MnBeZn2S4 (I-42m)

This crystal was modelled from MgBeZn2O4 (I-42m) by replacing O by S, then replacing Mg by Mn.

Method
r2SCAN: meta-GGA DFT (VASP), gave the structure
HSE06: hybrid DFT (VASP), at the r2SCAN geometry
PBEsol: plane-wave DFT (GPAW), relaxed for itself

Computing times, on virtual CPUs of a shared AMD EPYC server
Method | k-points | One run
r2SCAN (VASP) | 9×9×9 | not given
PBEsol (GPAW) | 9×9×9 | 7 min on 8 CPUs
HSE06 (VASP) | 5×5×5 | not given
PBEsol+DMFT (w2dynamics) | 8×8×8 | not given
One run is the wall time to compute the 8-atom cell from scratch, at fixed geometry with those k-points, plus any analysis of its bands, orbitals and charges, which differs between methods. DMFT's k-points and times are for primitive cells, which can have fewer atoms, and one run covers its bands and all the iterations of its loop.

The formation energy's elemental references include antiferromagnetic fcc Mn and the S8 molecule. The spins were started parallel, and another order may lie lower.

Structure
The crystal is tetragonal (I-42m). Its primitive cell in JSON:
{"lattice_angstrom": [[-2.6756, 2.6756, 5.2131], [2.6756, -2.6756, 5.2131], [2.6756, 2.6756, -5.2131]], "species": ["Be", "S", "S", "S", "S", "Mn", "Zn", "Zn"], "fractional": [[0.5, 0.5, 0.0], [0.1526, 0.6075, 0.0], [0.3925, 0.3925, 0.5451], [0.6075, 0.1526, 0.0], [0.8474, 0.8474, 0.4549], [0.0, 0.0, 0.0], [0.25, 0.75, 0.5], [0.75, 0.25, 0.5]]}

Stability
At 0 K, the machine-learned potential PET-OMat-S finds no imaginary vibration in a supercell of 64 atoms.

Properties
Property | Method and value
Band gap (eV) | r2SCAN gives 2.24, HSE06 gives 3.35, PBEsol gives 1.08
Formation energy (eV/atom) | r2SCAN gives −1.057, PBEsol gives −0.782
Spin moment per atom (μB) | r2SCAN gives 0.63, HSE06 gives 0.62, PBEsol gives 0.62
Volume per atom (Å³) | r2SCAN gives 18.66, PBEsol gives 18.18

In r2SCAN the valence edge is mainly S p and Mn d; the conduction edge is mainly Mn d. Dynamical mean-field theory (PBEsol+DMFT in w2dynamics; U = 6 eV and J = 0.76 eV on Mn d; a static U of 3 eV on S p) describes the paramagnet at 600 K. Such results depend on U and J, and a gap is typically 0.6 eV off. The paramagnet is an insulator, whose gap is set by a wide band with few states. It has a gap of about 3.2 eV and unscreened d moments of up to 4.8 μB.